Relaxed structures: WO3

One point defect at a time was put into WO3: W interstitial; Cu interstitial. The perfect cell has 32 atoms. Its lattice was held, and the atoms relaxed.

A neutral W interstitial in WO3 (P4/ncc), 32-atom cell, relaxed in PBEsol (Quantum ESPRESSO):
{"group": "I-4", "cell": {"a": 7.425, "c": 15.705}, "sites": [["O", "8g", 0.0001, 0.6987, 0.1292], ["O", "8g", 0.0001, 0.8074, 0.8854], ["O", "8g", 0.0002, 0.6602, 0.6372], ["O", "8g", 0.0002, 0.1959, 0.3675], ["O", "8g", 0.207, 0.7071, 0.7501], ["O", "8g", 0.2377, 0.7622, 0.4999], ["W", "2d", 0, 0.5, 0.75], ["W", "8g", 0.2475, 0.25, 0.122], ["W", "8g", 0.2476, 0.7504, 0.1214]]}

A neutral Cu interstitial in WO3 (P4/ncc), 32-atom cell, relaxed in PBEsol (Quantum ESPRESSO):
33
Lattice="7.4249 0 0 0 0 7.4249 -3.7124 -7.8525 -3.7124" pbc="T T T"
O 0.017 -5.725 -2.154
W 1.86 -6.111 -1.832
W -1.855 -5.632 -1.829
O -1.686 -7.789 -1.677
O 1.977 -3.972 -1.698
O 3.726 -6.002 -1.537
O 1.569 -6.016 0.029
O -1.555 -5.73 0.032
O 5.227 -2.097 0.021
O 2.19 -1.828 0.016
O 0 -1.728 1.512
O 3.736 -5.726 1.581
O 1.658 -3.891 1.776
W 1.861 -1.689 1.841
O 5.425 -0.046 1.761
W -1.845 -6.145 1.879
W 1.885 -5.694 1.874
W 5.546 -2.115 1.854
O 1.971 -7.791 2.019
O -1.604 -3.93 2.09
O 0.01 -6.034 2.186
O 3.7 -2.102 2.204
Cu 0.054 -3.59 3.158
O -2.144 -6.026 3.74
O 2.17 -5.764 3.745
O 1.447 -2.196 3.709
O 5.891 -1.796 3.74
O 3.693 -1.843 5.26
O 5.467 -3.855 5.441
O 1.731 -0.057 5.425
W 1.858 -2.199 5.593
W 5.567 -1.717 5.585
O -0.009 -2.061 5.918
